Relaxed structures: TaSe2

Sheets with different numbers of (0001) layers were taken from layered TaSe2, stacked as in the bulk. Each sheet stands free in vacuum, and its atoms and in-plane lattice relaxed.

TaSe2 (R-3m), relaxed in vdW-DF2 (VASP):
{"group": "R-3m", "cell": {"a": 3.644, "c": 20.048}, "sites": [["Se", "6c", 0, 0, 0.2509], ["Ta", "3a", 0, 0, 0]]}

TaSe2 (R-3m), relaxed in optB88-vdW (SIESTA):
{"group": "R-3m", "cell": {"a": 3.534, "c": 19.342}, "sites": [["Se", "6c", 0, 0, 0.2477], ["Ta", "3a", 0, 0, 0]]}

A sheet of TaSe2 (R-3m), 1 layer, relaxed in r2SCAN+D3(BJ) (our DFT code):
3
Lattice="3.4949 0 0 -1.7474 3.0267 0 0 0 16.3431" pbc="T T F"
Se 1.747 1.009 6.543
Ta 0 0 8.172
Se 0 2.018 9.8

A sheet of TaSe2 (R-3m), 1 layer, relaxed in rVV10 (our DFT code):
3
Lattice="3.5346 0 0 -1.7673 3.061 0 0 0 16.3431" pbc="T T F"
Se 1.767 1.02 6.509
Ta 0 0 8.172
Se 0 2.041 9.834

A sheet of TaSe2 (R-3m), 1 layer, relaxed in vdW-DF2 (VASP):
3
Lattice="3.6471 0 0 -1.8235 3.1585 0 0 0 16.3431" pbc="T T F"
Se 1.824 1.053 6.523
Ta 0 0 8.172
Se 0 2.106 9.82

A sheet of TaSe2 (R-3m), 1 layer, relaxed in optB88-vdW (SIESTA):
3
Lattice="3.5401 0 0 -1.77 3.0658 0 0 0 16.3431" pbc="T T F"
Se 1.77 1.022 6.52
Ta 0 0 8.172
Se 0 2.044 9.823

A sheet of TaSe2 (R-3m), 2 layers, relaxed in r2SCAN+D3(BJ) (our DFT code):
6
Lattice="3.4869 0 0 -1.7434 3.0197 0 0 0 22.8098" pbc="T T F"
Se 1.743 1.007 6.566
Ta 0 0 8.201
Se 0 2.013 9.83
Se 0 0 12.98
Ta 0 2.013 14.609
Se 1.743 1.007 16.244

A sheet of TaSe2 (R-3m), 2 layers, relaxed in rVV10 (our DFT code):
6
Lattice="3.5283 0 0 -1.7642 3.0556 0 0 0 22.8098" pbc="T T F"
Se 1.764 1.019 6.503
Ta 0 0 8.173
Se 0 2.037 9.839
Se 0 0 12.971
Ta 0 2.037 14.637
Se 1.764 1.019 16.307

A sheet of TaSe2 (R-3m), 2 layers, relaxed in vdW-DF2 (VASP):
6
Lattice="3.6452 0 0 -1.8226 3.1568 0 0 0 22.8098" pbc="T T F"
Se 1.823 1.052 6.411
Ta 0 0 8.063
Se 0 2.105 9.712
Se 0 0 13.098
Ta 0 2.105 14.747
Se 1.823 1.052 16.399

A sheet of TaSe2 (R-3m), 2 layers, relaxed in optB88-vdW (SIESTA):
6
Lattice="3.5373 0 0 -1.7687 3.0634 0 0 0 22.8098" pbc="T T F"
Se 1.769 1.021 6.533
Ta 0 0 8.191
Se 0 2.042 9.84
Se 0 0 12.969
Ta 0 2.042 14.619
Se 1.769 1.021 16.276

A sheet of TaSe2 (R-3m), 3 layers, relaxed in r2SCAN+D3(BJ) (our DFT code):
9
Lattice="3.4841 0 0 -1.742 3.0173 0 0 0 29.2765" pbc="T T F"
Se 1.742 1.006 6.593
Ta 0 0 8.23
Se 0 2.012 9.86
Se 0 0 13.005
Ta 0 2.012 14.638
Se 1.742 1.006 16.272
Se 0 2.012 19.416
Ta 1.742 1.006 21.047
Se 0 0 22.684

A sheet of TaSe2 (R-3m), 3 layers, relaxed in rVV10 (our DFT code):
9
Lattice="3.5265 0 0 -1.7632 3.054 0 0 0 29.2765" pbc="T T F"
Se 1.763 1.018 6.503
Ta 0 0 8.175
Se 0 2.036 9.841
Se 0 0 12.968
Ta 0 2.036 14.638
Se 1.763 1.018 16.309
Se 0 2.036 19.436
Ta 1.763 1.018 21.102
Se 0 0 22.774

A sheet of TaSe2 (R-3m), 3 layers, relaxed in vdW-DF2 (VASP):
9
Lattice="3.6453 0 0 -1.8226 3.1569 0 0 0 29.2765" pbc="T T F"
Se 1.823 1.052 6.302
Ta 0 0 7.954
Se 0 2.105 9.603
Se 0 0 12.986
Ta 0 2.105 14.638
Se 1.823 1.052 16.29
Se 0 2.105 19.673
Ta 1.823 1.052 21.322
Se 0 0 22.975

A sheet of TaSe2 (R-3m), 3 layers, relaxed in optB88-vdW (SIESTA):
9
Lattice="3.537 0 0 -1.7685 3.0631 0 0 0 29.2765" pbc="T T F"
Se 1.768 1.021 6.562
Ta 0 0 8.219
Se 0 2.042 9.869
Se 0 0 12.985
Ta 0 2.042 14.638
Se 1.768 1.021 16.292
Se 0 2.042 19.407
Ta 1.768 1.021 21.057
Se 0 0 22.714

A sheet of TaSe2 (R-3m), 4 layers, relaxed in r2SCAN+D3(BJ) (our DFT code):
12
Lattice="3.4826 0 0 -1.7413 3.016 0 0 0 35.7432" pbc="T T F"
Se 1.741 1.005 6.62
Ta 0 0 8.258
Se 0 2.011 9.889
Se 0 0 13.034
Ta 0 2.011 14.668
Se 1.741 1.005 16.302
Se 0 2.011 19.441
Ta 1.741 1.005 21.075
Se 0 0 22.709
Se 1.741 1.005 25.855
Ta 0 0 27.485
Se 0 2.011 29.123

A sheet of TaSe2 (R-3m), 4 layers, relaxed in rVV10 (our DFT code):
12
Lattice="3.5254 0 0 -1.7627 3.0531 0 0 0 35.7432" pbc="T T F"
Se 1.763 1.018 6.5
Ta 0 0 8.173
Se 0 2.035 9.839
Se 0 0 12.968
Ta 0 2.035 14.639
Se 1.763 1.018 16.309
Se 0 2.035 19.434
Ta 1.763 1.018 21.104
Se 0 0 22.776
Se 1.763 1.018 25.904
Ta 0 0 27.571
Se 0 2.035 29.243

A sheet of TaSe2 (R-3m), 4 layers, relaxed in vdW-DF2 (VASP):
12
Lattice="3.6448 0 0 -1.8224 3.1565 0 0 0 35.7432" pbc="T T F"
Se 1.822 1.052 6.188
Ta 0 0 7.84
Se 0 2.104 9.49
Se 0 0 12.875
Ta 0 2.104 14.528
Se 1.822 1.052 16.18
Se 0 2.104 19.563
Ta 1.822 1.052 21.216
Se 0 0 22.868
Se 1.822 1.052 26.253
Ta 0 0 27.903
Se 0 2.104 29.555

A sheet of TaSe2 (R-3m), 4 layers, relaxed in optB88-vdW (SIESTA):
12
Lattice="3.536 0 0 -1.768 3.0623 0 0 0 35.7432" pbc="T T F"
Se 1.768 1.021 6.559
Ta 0 0 8.217
Se 0 2.042 9.866
Se 0 0 12.996
Ta 0 2.042 14.651
Se 1.768 1.021 16.306
Se 0 2.042 19.437
Ta 1.768 1.021 21.092
Se 0 0 22.747
Se 1.768 1.021 25.877
Ta 0 0 27.527
Se 0 2.042 29.184
